Relaxed structures: KLaTi2O6

In KLaTi2O6, every La atom was replaced by Sc or Bi. Each began in the structure of KLaTi2O6, and the atoms and the lattice relaxed within its symmetry.

KScTi2O6 (P4/mmm), unstable to distortion according to a learned potential, relaxed in PBEsol (VASP):
{"group": "P4/mmm", "cell": {"a": 5.473, "c": 3.759}, "sites": [["K", "1a", 0, 0, 0], ["O", "2f", 0, 0.5, 0], ["O", "4k", 0.2705, 0.2705, 0.5], ["Sc", "1c", 0.5, 0.5, 0], ["Ti", "2e", 0, 0.5, 0.5]]}

KBiTi2O6 (P4/mmm), unstable to distortion according to a learned potential, relaxed in PBEsol (VASP):
{"group": "P4/mmm", "cell": {"a": 5.531, "c": 3.846}, "sites": [["Bi", "1c", 0.5, 0.5, 0], ["K", "1a", 0, 0, 0], ["O", "2f", 0, 0.5, 0], ["O", "4k", 0.2631, 0.2631, 0.5], ["Ti", "2e", 0, 0.5, 0.5]]}
